HfBiZn (P4/mmm)

HfBiZn was derived from Bi2Pd (I4/mmm) by replacing Pd by Zn, then making a 1 + 1 superlattice of Bi and Hf (100) planes.

r2SCAN: meta-GGA DFT (our DFT code), gave the structure
PBEsol: plane-wave DFT (our DFT code), relaxed for itself
PET-OMat-S: machine-learned potential, relaxed for itself
LDA: plane-wave DFT (VASP), at the r2SCAN geometry

Computing times, on virtual CPUs of a shared Intel Xeon (Granite Rapids) server
Method | k-points | One run
r2SCAN (our DFT code) | 10×10×3 | 94 s on 1 CPU
r2SCAN (VASP) | 10×10×3 | not given
PBEsol (our DFT code) | 10×10×3 | 66 s on 1 CPU
LDA (VASP) | 10×10×3 | not given
LAK (VASP) | 10×10×3 | not given
PET-OMat-S | n/a | under 1 s on 1 CPU
One run is the wall time to compute the 6-atom cell from scratch, at fixed geometry with those k-points, plus any analysis of its bands, orbitals and charges, which differs between methods.

The density of states is a broadened average over interpolated bands, and can be 20% or more from the value at the Fermi level itself.

The crystal is tetragonal (P4/mmm). Its primitive cell in JSON:
{"lattice_angstrom": [[0.0, 3.2554, 0.0], [0.0, 0.0, 3.2554], [12.9291, 0.0, 0.0]], "species": ["Zn", "Zn", "Hf", "Hf", "Bi", "Bi"], "fractional": [[0.0, 0.0, 0.0], [0.5, 0.5, 0.5], [0.0, 0.0, 0.3677], [0.0, 0.0, 0.6323], [0.5, 0.5, 0.8057], [0.5, 0.5, 0.1943]]}

At 0 K, PBEsol finds no imaginary vibration at the zone centre, though PET-OMat-S finds a vibration that is very soft or unstable. In r2SCAN it is unstable against its elements.

Property | r2SCAN | PBEsol | PET-OMat-S | LDA
Formation energy (eV/atom) | 0.054 | 0.007 | 0.037 | n/a
Volume per atom (Å³) | 22.84 | 21.97 | 23.79 | n/a
Bulk modulus (GPa) | n/a | 61 | 41 | n/a
Density of states within 0.4 eV of E_F (states/eV per atom) | 0.56 | 0.61 | n/a | 0.63

It has no band gap in r2SCAN.